Relaxed structures: MnFe5GeGa

A uniaxial stress strained MnFe5GeGa along [010]. Positive strain is tensile. Indices refer to the conventional cell of the ordered crystal (Amm2). On the hexagonal axes of the simpler crystal in which Fe and Mn aren't told apart, [010] is of the type <11-20>. The atoms and the rest of the lattice relaxed, so that the only stress is the imposed one.

MnFe5GeGa (Amm2), +0.5% uniaxial strain along [010], spin-polarized, relaxed in PBEsol:
{"group": "Amm2", "cell": {"a": 4.091, "b": 5.105, "c": 8.774}, "sites": [["Fe", "2a", 0, 0, 0.0385], ["Fe", "4d", 0, 0.2408, 0.798], ["Fe", "4e", 0.5, 0.2434, 0.9593], ["Ga", "2b", 0.5, 0, 0.2124], ["Ge", "2a", 0, 0, 0.5453], ["Mn", "2b", 0.5, 0, 0.7215]]}

MnFe5GeGa (Amm2), +0.5% uniaxial strain along [010], spin-polarized, relaxed in HSE06 (doubtful):
{"group": "Amm2", "cell": {"a": 4.438, "b": 5.294, "c": 9.242}, "sites": [["Fe", "2a", 0, 0, 0.0445], ["Fe", "4d", 0, 0.2472, 0.302], ["Fe", "4e", 0.5, 0.2436, 0.9592], ["Ga", "2b", 0.5, 0, 0.2104], ["Ge", "2a", 0, 0, 0.5467], ["Mn", "2b", 0.5, 0, 0.7081]]}

MnFe5GeGa (Amm2), +1% uniaxial strain along [010], spin-polarized, relaxed in PBEsol:
{"group": "Amm2", "cell": {"a": 4.087, "b": 5.131, "c": 8.754}, "sites": [["Fe", "2a", 0, 0, 0.0378], ["Fe", "4d", 0, 0.2408, 0.7976], ["Fe", "4e", 0.5, 0.2435, 0.9597], ["Ga", "2b", 0.5, 0, 0.2128], ["Ge", "2a", 0, 0, 0.545], ["Mn", "2b", 0.5, 0, 0.722]]}

MnFe5GeGa (Amm2), +1% uniaxial strain along [010], spin-polarized, relaxed in HSE06 (doubtful):
{"group": "Amm2", "cell": {"a": 4.437, "b": 5.321, "c": 9.225}, "sites": [["Fe", "2a", 0, 0, 0.0438], ["Fe", "4d", 0, 0.2469, 0.3014], ["Fe", "4e", 0.5, 0.2434, 0.9599], ["Ga", "2b", 0.5, 0, 0.2108], ["Ge", "2a", 0, 0, 0.5464], ["Mn", "2b", 0.5, 0, 0.7088]]}

MnFe5GeGa (Amm2), +1.5% uniaxial strain along [010], spin-polarized, relaxed in PBEsol:
{"group": "Amm2", "cell": {"a": 4.083, "b": 5.156, "c": 8.734}, "sites": [["Fe", "2a", 0, 0, 0.0371], ["Fe", "4d", 0, 0.2409, 0.7973], ["Fe", "4e", 0.5, 0.2436, 0.9601], ["Ga", "2b", 0.5, 0, 0.2131], ["Ge", "2a", 0, 0, 0.5446], ["Mn", "2b", 0.5, 0, 0.7226]]}

MnFe5GeGa (Amm2), +1.5% uniaxial strain along [010], spin-polarized, relaxed in HSE06 (doubtful):
{"group": "Amm2", "cell": {"a": 4.435, "b": 5.347, "c": 9.207}, "sites": [["Fe", "2a", 0, 0, 0.043], ["Fe", "4d", 0, 0.2465, 0.3008], ["Fe", "4e", 0.5, 0.2433, 0.9605], ["Ga", "2b", 0.5, 0, 0.2112], ["Ge", "2a", 0, 0, 0.5461], ["Mn", "2b", 0.5, 0, 0.7095]]}

MnFe5GeGa (Amm2), +1.5% uniaxial strain along [010], other dimensions held, spin-polarized, relaxed in PBEsol:
{"group": "Amm2", "cell": {"a": 4.096, "b": 5.156, "c": 8.794}, "sites": [["Fe", "2a", 0, 0, 0.0375], ["Fe", "4d", 0, 0.2401, 0.7979], ["Fe", "4e", 0.5, 0.243, 0.9595], ["Ga", "2b", 0.5, 0, 0.2128], ["Ge", "2a", 0, 0, 0.5451], ["Mn", "2b", 0.5, 0, 0.7221]]}

MnFe5GeGa (Amm2), +1.5% uniaxial strain along [010], other dimensions held, spin-polarized, relaxed in HSE06 (doubtful):
{"group": "Amm2", "cell": {"a": 4.439, "b": 5.347, "c": 9.258}, "sites": [["Fe", "2a", 0, 0, 0.0434], ["Fe", "4d", 0, 0.2467, 0.3014], ["Fe", "4e", 0.5, 0.2433, 0.96], ["Ga", "2b", 0.5, 0, 0.2109], ["Ge", "2a", 0, 0, 0.5463], ["Mn", "2b", 0.5, 0, 0.7088]]}
